Fe2SnSi (P-6m2)

This crystal was modelled from Fe2GeSi (P-6m2; itself made from FeGe by substitution) by replacing Ge by Sn.

We optimised the atoms and lattice with plane-wave PBEsol in VASP, keeping the symmetry. For comparison we relaxed it with the machine-learned potential PET-OMat-S.

Computing times, on virtual CPUs of a shared server
Method | k-points | One run
PBEsol (VASP) | 7×7×4 | 2 min on 6 CPUs
PET-OMat-S | n/a | under 1 s on 1 CPU
One run is the wall time to compute the 12-atom cell from scratch, at fixed geometry with those k-points, plus any analysis of its bands, orbitals and charges, which differs between methods.

The density of states is a broadened average over interpolated bands, and can be 20% or more from the value at the Fermi level itself. The spins were started parallel, and another order may lie lower.

The crystal is hexagonal (P-6m2). Its primitive cell in POSCAR format:
Fe2SnSi
1.0
5.1017 0 0
-2.5508 4.4182 0
0 0 7.7384
Si Fe Sn
3 6 3
Direct
0.3333 0.6667 0
0.6667 0.3333 0
0.3333 0.6667 0.5
0.4956 0.9912 0.7626
0.4956 0.5044 0.7626
0.0088 0.5044 0.7626
0.4956 0.9912 0.2374
0.4956 0.5044 0.2374
0.0088 0.5044 0.2374
0 0 0.7597
0 0 0.2403
0.6667 0.3333 0.5

Property | Method and value
Formation energy (eV/atom) | PBEsol gives −0.214, PET-OMat-S gives −0.113
Spin moment per atom (μB) | PBEsol gives 0.54
Volume per atom (Å³) | PBEsol gives 14.54, PET-OMat-S gives 15.14
Bulk modulus (GPa) | PET-OMat-S gives 131
Density of states within 0.4 eV of E_F (states/eV per atom) | PBEsol gives 0.93

It has no band gap in PBEsol, and the states at the Fermi level are mainly Fe d.

At 0 K, PET-OMat-S finds no imaginary vibration in a supercell of 48 atoms.